Relaxed structures: Ba2ZrSnO6

One point defect at a time was put into Ba2ZrSnO6: O vacancy; Sn-on-Zr antisite; Sn vacancy. The perfect cell has 40 atoms. Its lattice was held, and the atoms relaxed.

Ba2ZrSnO6 (Fm-3m), relaxed in PBE:
{"group": "Fm-3m", "cell": {"a": 8.396}, "sites": [["Ba", "8c", 0.25, 0.25, 0.25], ["O", "24e", 0, 0, 0.2505], ["Sn", "4b", 0, 0, 0.5], ["Zr", "4a", 0, 0, 0]]}

A neutral O vacancy in Ba2ZrSnO6 (Fm-3m), 40-atom cell, relaxed in PBE:
{"group": "P4mm", "cell": {"a": 8.396, "c": 8.396}, "sites": [["Ba", "4d", 0.2435, 0.2435, 0.7533], ["Ba", "4d", 0.2532, 0.2532, 0.2596], ["O", "1a", 0, 0, 0.2511], ["O", "1a", 0, 0, 0.75], ["O", "1b", 0.5, 0.5, 0.2483], ["O", "2c", 0, 0.5, 0.2446], ["O", "2c", 0, 0.5, 0.7491], ["O", "4e", 0, 0.2484, 0.4996], ["O", "4e", 0, 0.2504, 0.997], ["O", "4f", 0.2464, 0.5, 0.4911], ["O", "4f", 0.2526, 0.5, 0.9864], ["Sn", "1a", 0, 0, 0.4997], ["Sn", "1b", 0.5, 0.5, 0.5459], ["Sn", "2c", 0, 0.5, 0.998], ["Zr", "1a", 0, 0, 0.0058], ["Zr", "1b", 0.5, 0.5, 0.0169], ["Zr", "2c", 0, 0.5, 0.5003]]}

A neutral Sn-on-Zr antisite in Ba2ZrSnO6 (Fm-3m), 40-atom cell, relaxed in PBE:
{"group": "Pm-3m", "cell": {"a": 8.396}, "sites": [["Ba", "8g", 0.2488, 0.2488, 0.2488], ["O", "6e", 0, 0, 0.2492], ["O", "6f", 0.2501, 0.5, 0.5], ["O", "12h", 0, 0.2489, 0.5], ["Sn", "1a", 0, 0, 0], ["Sn", "1b", 0.5, 0.5, 0.5], ["Sn", "3d", 0, 0, 0.5], ["Zr", "3c", 0, 0.5, 0.5]]}

A neutral Sn vacancy in Ba2ZrSnO6 (Fm-3m), 40-atom cell, spin-polarized, relaxed in PBE:
{"group": "Pm-3m", "cell": {"a": 8.396}, "sites": [["Ba", "8g", 0.2585, 0.2585, 0.2585], ["O", "6e", 0, 0, 0.2509], ["O", "6f", 0.239, 0.5, 0.5], ["O", "12h", 0, 0.2483, 0.5], ["Sn", "3d", 0, 0, 0.5], ["Zr", "1a", 0, 0, 0], ["Zr", "3c", 0, 0.5, 0.5]]}
